Relaxed structures: PdFeOTe

Films of PdFeOTe with (100) faces were cut to different thicknesses. Each has the bulk's composition, and bare surfaces. Indices refer to the conventional cell of the ordered crystal (P4/nmm). The in-plane lattice was held at the bulk's, and all atoms relaxed.

The (100) surface of PdFeOTe (P4/nmm), 5.8 Å film, spin-polarized, relaxed in PBEsol:
12
Lattice="3.8714 0 0 0 8.2817 0 0 0 16.8716" pbc="T T F"
O 0 0.089 6.515
Fe 1.936 0.14 6.534
Te 1.936 5.462 6.636
Pd 1.936 2.792 6.674
Te 0 2.671 8.436
Pd 0 5.461 8.436
Fe 0 8.221 8.436
O 1.936 8.188 8.436
Pd 1.936 2.792 10.198
Te 1.936 5.462 10.235
Fe 1.936 0.14 10.338
O 0 0.089 10.356

The (100) surface of PdFeOTe (P4/nmm), 7.7 Å film, spin-polarized, relaxed in PBEsol:
16
Lattice="3.8714 0 0 0 8.2817 0 0 0 18.8074" pbc="T T F"
Te 1.936 4.499 5.907
O 0 7.201 7.021
Fe 1.936 6.875 7.244
Pd 1.936 2.322 7.321
Pd 0 4.944 7.678
O 1.936 0.294 8.314
Fe 0 0.25 8.412
Te 0 2.761 9.146
Te 1.936 5.521 9.661
Fe 1.936 8.031 10.395
O 0 7.988 10.493
Pd 1.936 3.338 11.13
Pd 0 5.96 11.486
Fe 0 1.407 11.564
O 1.936 1.08 11.786
Te 0 3.782 12.9
